Relaxed structures: CaSiO3

In CaSiO3, one Si atom in 6 (site 1 of 3) was replaced by Sn, Sb or Bi. All runs used one cell of 30 atoms, in which the atoms and the lattice relaxed.

CaSiO3 (P-1), relaxed in HSE06:
{"group": "P-1", "cell": {"a": 6.683, "b": 6.73, "c": 9.342, "alpha": 69.2, "beta": 83.67, "gamma": 75.71}, "sites": [["Ca", "2i", 0.0786, 0.4153, 0.3375], ["Ca", "2i", 0.2369, 0.2567, 0.9995], ["Ca", "2i", 0.4134, 0.7611, 0.3484], ["O", "2i", 0.0482, 0.727, 0.401], ["O", "2i", 0.1293, 0.5982, 0.0612], ["O", "2i", 0.1326, 0.0027, 0.8635], ["O", "2i", 0.1457, 0.1063, 0.2625], ["O", "2i", 0.2348, 0.9045, 0.615], ["O", "2i", 0.2643, 0.4739, 0.742], ["O", "2i", 0.3875, 0.8398, 0.0916], ["O", "2i", 0.4206, 0.3766, 0.4061], ["O", "2i", 0.4478, 0.6894, 0.8634], ["Si", "2i", 0.0367, 0.0242, 0.7008], ["Si", "2i", 0.2694, 0.7717, 0.9837], ["Si", "2i", 0.3856, 0.6654, 0.7052]]}

CaSiO3 (P-1), relaxed in r2SCAN+rVV10:
{"group": "P-1", "cell": {"a": 6.616, "b": 6.66, "c": 9.226, "alpha": 69.94, "beta": 83.34, "gamma": 76.17}, "sites": [["Ca", "2i", 0.0718, 0.4249, 0.3343], ["Ca", "2i", 0.2379, 0.255, 0.0011], ["Ca", "2i", 0.4105, 0.7719, 0.3539], ["O", "2i", 0.0418, 0.7315, 0.4054], ["O", "2i", 0.1275, 0.6007, 0.0595], ["O", "2i", 0.1376, 0.113, 0.2649], ["O", "2i", 0.1381, 0.0061, 0.862], ["O", "2i", 0.2505, 0.901, 0.612], ["O", "2i", 0.2695, 0.4695, 0.7436], ["O", "2i", 0.3854, 0.8453, 0.0961], ["O", "2i", 0.4083, 0.3859, 0.4067], ["O", "2i", 0.457, 0.6907, 0.865], ["Si", "2i", 0.0454, 0.0214, 0.6973], ["Si", "2i", 0.271, 0.775, 0.9846], ["Si", "2i", 0.3966, 0.6595, 0.7062]]}

Sn substituting for Si (site 1 of 3) in CaSiO3 (P-1), 1 in 6, relaxed in HSE06:
30
Lattice="6.7716 -0.0567 0.0317 1.5672 6.6525 -0.1039 1.0935 2.9989 8.6943" pbc="T T T"
Ca 6.294 4.868 0.006
Si 5.271 1.51 0.138
O 1.871 4.233 0.428
O 4.144 5.706 0.893
O 5.916 0.376 1.196
O 4.33 2.44 1.167
O 1.326 1.581 2.236
O 6.11 4.17 2.2
Si 4.969 3.104 2.542
Si 8.284 7.417 2.504
Ca 1.531 3.888 2.777
Ca 4.285 6.141 3.087
O 5.641 1.805 3.352
O 1.823 6.179 3.372
O 3.849 3.755 3.496
O 7.503 3.678 4.996
O 4.022 7.647 5.118
O 5.612 5.675 5.216
Ca 5.062 3.428 5.611
Ca 7.857 5.803 5.741
Sn 1.179 2.246 6.036
Si 4.519 6.409 6.113
O 3.299 5.414 6.422
O 7.835 8.017 6.373
O 5.077 7.12 7.49
O 2.153 2.686 7.689
O 5.354 3.75 7.861
O 7.526 5.381 8.154
Si 4.206 8.074 8.559
Ca 3.068 4.766 8.657

Sn substituting for Si (site 1 of 3) in CaSiO3 (P-1), 1 in 6, relaxed in PBEsol:
30
Lattice="6.7246 -0.0707 0.0284 1.5422 6.5985 -0.1063 1.0755 2.971 8.6546" pbc="T T T"
Ca 6.239 4.826 -0.009
Si 5.229 1.477 0.122
O 1.835 4.189 0.426
O 4.111 5.698 0.905
O 4.253 2.402 1.146
O 7.406 6.928 1.084
O 1.321 1.587 2.236
O 6.055 4.144 2.177
Si 4.903 3.077 2.523
Si 8.206 7.34 2.503
Ca 1.505 3.864 2.757
Ca 4.26 6.093 3.088
O 5.561 1.77 3.355
O 1.81 6.118 3.388
O 3.783 3.74 3.484
O 7.404 3.629 4.937
O 4.048 7.601 5.07
O 5.577 5.586 5.179
Ca 5.003 3.35 5.564
Ca 7.798 5.717 5.723
Sn 1.164 2.211 5.987
Si 4.5 6.346 6.09
O 7.734 7.916 6.325
O 3.252 5.374 6.405
O 5.071 7.061 7.472
O 2.131 2.688 7.651
O 5.294 3.679 7.795
O 7.476 5.333 8.113
Si 4.159 8.016 8.526
Ca 3.046 4.721 8.63

Sn substituting for Si (site 1 of 3) in CaSiO3 (P-1), 1 in 6, relaxed in r2SCAN:
30
Lattice="6.7338 -0.0738 0.0325 1.5414 6.6117 -0.1105 1.0808 2.9704 8.6759" pbc="T T T"
Ca 1.978 1.74 -0.018
Ca 6.241 4.834 -0.014
Si 5.241 1.473 0.137
O 1.842 4.207 0.414
O 4.095 5.715 0.887
O 5.882 0.342 1.206
O 4.277 2.4 1.157
O 6.04 4.155 2.19
O 1.315 1.592 2.25
Si 4.907 3.077 2.534
Si 8.217 7.357 2.513
Ca 1.504 3.884 2.756
Ca 4.29 6.107 3.084
O 5.576 1.778 3.354
O 1.803 6.145 3.389
O 3.787 3.73 3.487
O 7.426 3.623 4.951
O 4.037 7.596 5.096
O 5.588 5.601 5.203
Ca 4.992 3.35 5.59
Ca 7.817 5.716 5.74
Sn 1.166 2.212 5.992
Si 4.508 6.351 6.103
O 7.753 7.925 6.335
O 3.281 5.365 6.417
O 5.061 7.07 7.483
O 2.13 2.671 7.656
O 5.322 3.673 7.837
O 7.481 5.325 8.145
Si 4.16 8.029 8.531

Sn substituting for Si (site 1 of 3) in CaSiO3 (P-1), 1 in 6, relaxed in r2SCAN+rVV10:
30
Lattice="6.6927 -0.0881 0.034 1.5174 6.5667 -0.1104 1.0697 2.9485 8.645" pbc="T T T"
Ca 1.97 1.72 -0.006
Ca 6.191 4.792 -0.024
Si 5.205 1.44 0.14
O 1.816 4.177 0.405
O 4.049 5.709 0.885
O 7.362 6.879 1.103
O 4.226 2.364 1.152
O 5.976 4.132 2.182
O 1.305 1.599 2.256
Si 4.851 3.048 2.528
Si 8.15 7.295 2.521
Ca 1.481 3.876 2.737
Ca 4.291 6.073 3.077
O 5.514 1.749 3.353
O 1.79 6.109 3.404
O 3.733 3.702 3.481
O 7.354 3.572 4.913
O 4.046 7.556 5.073
O 5.555 5.537 5.18
Ca 4.927 3.284 5.568
Ca 7.767 5.638 5.732
Sn 1.154 2.18 5.944
Si 4.492 6.302 6.084
O 7.678 7.84 6.299
O 3.256 5.329 6.402
O 5.041 7.023 7.465
O 2.108 2.658 7.609
O 5.286 3.615 7.802
O 7.433 5.277 8.126
Si 4.119 7.983 8.496

Sb substituting for Si (site 1 of 3) in CaSiO3 (P-1), 1 in 6, spin-polarized, relaxed in HSE06:
30
Lattice="6.6952 -0.1148 0.0756 1.4927 6.6675 -0.1057 1.1118 2.9874 8.7712" pbc="T T T"
Ca 1.931 1.747 0.01
Ca 6.27 4.881 0.042
Si 5.182 1.49 0.17
O 1.818 4.166 0.479
O 4.09 5.625 0.909
O 5.817 0.359 1.242
O 4.237 2.415 1.205
O 6.013 4.133 2.247
O 1.308 1.574 2.273
Si 4.874 3.065 2.591
Si 8.108 7.375 2.56
Ca 1.478 3.886 2.793
Ca 4.232 6.086 3.098
O 1.698 6.165 3.343
O 5.538 1.757 3.405
O 3.767 3.729 3.551
O 7.354 3.674 5.091
O 3.706 7.382 5.106
O 5.579 5.67 5.31
Ca 5.083 3.398 5.725
Ca 7.837 5.864 5.795
Sb 1.479 2.399 6.036
Si 4.401 6.311 6.168
O 3.277 5.229 6.531
O 8.017 8.108 6.457
O 4.929 7.174 7.471
O 3.52 9.346 7.837
O 5.285 3.697 7.986
O 7.427 5.374 8.247
Si 4.128 8.035 8.666

Sb substituting for Si (site 1 of 3) in CaSiO3 (P-1), 1 in 6, spin-polarized, relaxed in PBEsol:
30
Lattice="6.6509 -0.1275 0.0786 1.4693 6.624 -0.1038 1.1028 2.9682 8.7395" pbc="T T T"
Ca 1.926 1.744 0.014
Ca 6.214 4.832 0.04
Si 5.139 1.466 0.16
O 1.779 4.128 0.48
O 4.073 5.588 0.934
O 5.762 0.318 1.239
O 4.174 2.392 1.197
O 5.971 4.11 2.247
O 1.31 1.578 2.259
Si 4.824 3.037 2.591
Si 8.044 7.305 2.56
Ca 1.466 3.861 2.78
Ca 4.223 6.039 3.103
O 1.697 6.107 3.347
O 5.477 1.719 3.417
O 3.718 3.706 3.566
O 7.278 3.656 5.046
O 3.693 7.338 5.062
O 5.548 5.607 5.275
Ca 5.039 3.351 5.695
Ca 7.786 5.818 5.773
Sb 1.468 2.404 6.011
Si 4.371 6.26 6.145
O 7.925 8.041 6.441
O 3.231 5.177 6.503
O 4.915 7.123 7.454
O 2.022 2.695 7.941
O 5.222 3.655 7.938
O 7.383 5.34 8.21
Si 4.094 7.985 8.65

Sb substituting for Si (site 1 of 3) in CaSiO3 (P-1), 1 in 6, spin-polarized, relaxed in r2SCAN:
30
Lattice="6.6567 -0.1315 0.0754 1.467 6.6361 -0.1144 1.0974 2.9605 8.7518" pbc="T T T"
Ca 1.929 1.718 0.028
Ca 6.21 4.851 0.011
Si 5.149 1.459 0.163
O 1.785 4.136 0.463
O 4.041 5.626 0.908
O 5.787 0.335 1.244
O 4.188 2.384 1.193
O 5.95 4.119 2.233
O 1.305 1.582 2.29
Si 4.819 3.042 2.581
Si 8.043 7.325 2.561
Ca 1.457 3.883 2.774
Ca 4.244 6.058 3.095
O 1.67 6.134 3.346
O 5.479 1.734 3.404
O 3.716 3.707 3.546
O 7.286 3.64 5.052
O 3.665 7.312 5.093
O 5.55 5.618 5.288
Ca 5.03 3.336 5.699
Ca 7.801 5.809 5.778
Sb 1.472 2.389 5.998
Si 4.377 6.253 6.159
O 7.937 8.047 6.415
O 3.259 5.162 6.526
O 4.908 7.126 7.46
O 1.996 2.658 7.921
O 5.244 3.626 7.963
O 7.375 5.323 8.22
Si 4.079 7.989 8.64

Sb substituting for Si (site 1 of 3) in CaSiO3 (P-1), 1 in 6, spin-polarized, relaxed in r2SCAN+rVV10:
30
Lattice="6.615 -0.1432 0.0786 1.4455 6.6003 -0.1149 1.0895 2.9416 8.7205" pbc="T T T"
Ca 1.918 1.695 0.04
Ca 6.154 4.817 -0.005
Si 5.113 1.433 0.163
O 1.76 4.103 0.452
O 3.996 5.617 0.911
O 5.751 0.315 1.25
O 4.143 2.358 1.188
O 5.895 4.101 2.225
O 1.3 1.585 2.299
Si 4.769 3.018 2.577
Si 7.98 7.274 2.568
Ca 1.441 3.874 2.756
Ca 4.252 6.032 3.089
O 1.651 6.1 3.349
O 5.423 1.711 3.405
O 3.672 3.685 3.546
O 7.231 3.607 5.024
O 3.635 7.262 5.074
O 5.522 5.578 5.26
Ca 4.985 3.29 5.673
Ca 7.761 5.759 5.764
Sb 1.468 2.377 5.962
Si 4.355 6.208 6.14
O 7.87 7.987 6.381
O 3.244 5.115 6.512
O 4.89 7.091 7.434
O 1.967 2.644 7.887
O 5.206 3.573 7.934
O 7.325 5.282 8.19
Si 4.039 7.947 8.607

Bi substituting for Si (site 1 of 3) in CaSiO3 (P-1), 1 in 6, spin-polarized, relaxed in HSE06:
30
Lattice="6.7866 -0.3865 0.059 1.2518 6.6943 -0.2201 0.9777 2.8407 8.6025" pbc="T T T"
Si 2.958 5.057 -0.153
Ca 1.729 1.827 0.041
Si 5.078 1.245 0.073
O 1.689 4.224 0.38
O 4.01 5.514 0.945
O 4.073 2.185 1.053
O 5.711 0.142 1.177
O 5.907 3.845 2.106
O 1.014 1.724 2.286
Si 4.682 2.858 2.439
Si 6.461 0.534 2.633
Ca 1.374 4.031 2.658
Ca 4.96 5.808 2.996
O 5.269 1.54 3.3
O 7.701 5.908 3.306
O 3.634 3.588 3.404
O 3.78 7.139 4.817
O 7.345 3.352 4.878
O 5.412 5.256 5.299
Ca 5.147 2.929 5.498
Ca 7.677 5.484 5.68
Bi 1.539 2.227 5.794
Si 4.227 6.067 6.009
O 7.817 7.708 6.16
O 2.976 5.169 6.422
O 4.759 6.988 7.29
O 5.15 3.245 7.689
O 2.122 2.52 7.827
O 7.21 5.003 8.041
Ca 7.132 7.494 8.473

Bi substituting for Si (site 1 of 3) in CaSiO3 (P-1), 1 in 6, spin-polarized, relaxed in PBEsol:
30
Lattice="6.7412 -0.4214 0.058 1.2064 6.6525 -0.2101 0.955 2.8321 8.5624" pbc="T T T"
Si 5.02 1.205 0.064
Ca 1.671 1.826 0.063
O 1.622 4.187 0.369
O 3.986 2.138 1.04
O 3.954 5.457 0.983
O 5.682 0.108 1.174
O 5.848 3.801 2.09
O 1.017 1.759 2.312
Si 4.605 2.823 2.431
Si 6.416 0.518 2.643
Ca 1.352 4.047 2.646
Ca 4.945 5.761 3.001
O 5.187 1.495 3.305
O 7.6 5.836 3.32
O 3.564 3.558 3.418
O 7.274 3.324 4.834
O 3.725 7.048 4.76
O 5.365 5.175 5.282
Ca 5.124 2.853 5.465
Bi 1.563 2.239 5.725
Ca 7.611 5.425 5.663
Si 4.17 5.998 5.983
O 7.724 7.641 6.116
O 2.913 5.095 6.411
O 4.709 6.945 7.257
O 5.09 3.15 7.648
O 2.099 2.536 7.8
O 7.125 4.977 7.995
Ca 7.046 7.442 8.416
Si 3.865 7.854 8.416

Bi substituting for Si (site 1 of 3) in CaSiO3 (P-1), 1 in 6, spin-polarized, relaxed in r2SCAN:
30
Lattice="6.7404 -0.3979 0.0633 1.2307 6.6729 -0.2191 0.9713 2.8304 8.584" pbc="T T T"
Si 5.034 1.231 0.078
Ca 1.727 1.798 0.056
O 1.646 4.192 0.356
O 3.947 5.495 0.963
O 4.026 2.172 1.06
O 5.682 0.134 1.185
O 5.861 3.831 2.1
O 1.03 1.732 2.308
Si 4.638 2.847 2.448
Si 6.429 0.529 2.645
Ca 1.373 4.042 2.642
Ca 4.946 5.81 2.996
O 5.222 1.524 3.308
O 7.641 5.877 3.312
O 3.594 3.573 3.424
O 7.279 3.347 4.849
O 3.718 7.067 4.792
O 5.395 5.228 5.289
Ca 5.1 2.902 5.495
Bi 1.552 2.241 5.746
Ca 7.649 5.46 5.669
Si 4.199 6.023 5.996
O 7.747 7.689 6.132
O 2.968 5.096 6.415
O 4.725 6.966 7.269
O 5.087 3.208 7.694
O 2.088 2.514 7.814
O 7.152 4.979 8.017
Ca 7.075 7.464 8.441
Si 3.886 7.869 8.426

Bi substituting for Si (site 1 of 3) in CaSiO3 (P-1), 1 in 6, spin-polarized, relaxed in r2SCAN+rVV10:
30
Lattice="6.691 -0.3945 0.0684 1.2229 6.6404 -0.2173 0.9716 2.8168 8.5544" pbc="T T T"
Si 4.994 1.224 0.085
Ca 1.733 1.768 0.061
O 1.616 4.155 0.338
O 3.892 5.475 0.979
O 3.989 2.169 1.068
O 5.647 0.131 1.192
O 5.824 3.824 2.097
O 1.052 1.726 2.31
Si 4.606 2.841 2.455
Si 6.4 0.528 2.647
Ca 1.38 4.032 2.623
Ca 4.92 5.81 2.987
O 5.188 1.514 3.311
O 7.607 5.844 3.312
O 3.568 3.559 3.443
O 7.222 3.34 4.822
O 3.668 7.016 4.772
O 5.384 5.21 5.263
Ca 5.052 2.894 5.486
Ca 7.624 5.439 5.65
Bi 1.553 2.243 5.711
Si 4.182 5.986 5.974
O 7.689 7.666 6.107
O 2.97 5.033 6.392
O 4.704 6.939 7.241
O 5.028 3.188 7.689
O 2.053 2.505 7.785
O 7.108 4.952 7.984
Ca 7.027 7.426 8.407
Si 3.851 7.831 8.396
